Relaxed structures: VPd3

In VPd3, every Pd atom was replaced by Fe, Co, Ag or Au. Each began in the structure of VPd3, and the atoms and the lattice relaxed within its symmetry.

VPd3 (I4/mmm), spin-polarized, relaxed in r2SCAN:
{"group": "I4/mmm", "cell": {"a": 3.856, "c": 7.784}, "sites": [["Pd", "2b", 0, 0, 0.5], ["Pd", "4d", 0, 0.5, 0.25], ["V", "2a", 0, 0, 0]]}

VFe3 (I4/mmm), spin-polarized, unstable to distortion according to a learned potential, relaxed in r2SCAN (doubtful):
{"group": "I4/mmm", "cell": {"a": 3.454, "c": 8.173}, "sites": [["Fe", "2b", 0, 0, 0.5], ["Fe", "4d", 0, 0.5, 0.25], ["V", "2a", 0, 0, 0]]}

VFe3 (I4/mmm), spin-polarized, unstable to distortion according to a learned potential, relaxed in PBEsol (doubtful):
{"group": "I4/mmm", "cell": {"a": 3.401, "c": 7.834}, "sites": [["Fe", "2b", 0, 0, 0.5], ["Fe", "4d", 0, 0.5, 0.25], ["V", "2a", 0, 0, 0]]}

VCo3 (I4/mmm), spin-polarized, relaxed in r2SCAN (doubtful):
{"group": "I4/mmm", "cell": {"a": 3.525, "c": 7.175}, "sites": [["Co", "2b", 0, 0, 0.5], ["Co", "4d", 0, 0.5, 0.25], ["V", "2a", 0, 0, 0]]}

VAu3 (I4/mmm), spin-polarized, not the ground state, relaxed in PBEsol:
{"group": "I4/mmm", "cell": {"a": 4.081, "c": 7.822}, "sites": [["Au", "2b", 0, 0, 0.5], ["Au", "4d", 0, 0.5, 0.25], ["V", "2a", 0, 0, 0]]}

VCo3 (I4/mmm), held on the lattice of VPd3, spin-polarized, relaxed in r2SCAN (doubtful):
{"group": "I4/mmm", "cell": {"a": 3.856, "c": 7.784}, "sites": [["Co", "2b", 0, 0, 0.5], ["Co", "4d", 0, 0.5, 0.25], ["V", "2a", 0, 0, 0]]}

VCo3 (I4/mmm), held on the lattice of VPd3, spin-polarized, relaxed in PBEsol (doubtful):
{"group": "I4/mmm", "cell": {"a": 3.815, "c": 7.705}, "sites": [["Co", "2b", 0, 0, 0.5], ["Co", "4d", 0, 0.5, 0.25], ["V", "2a", 0, 0, 0]]}
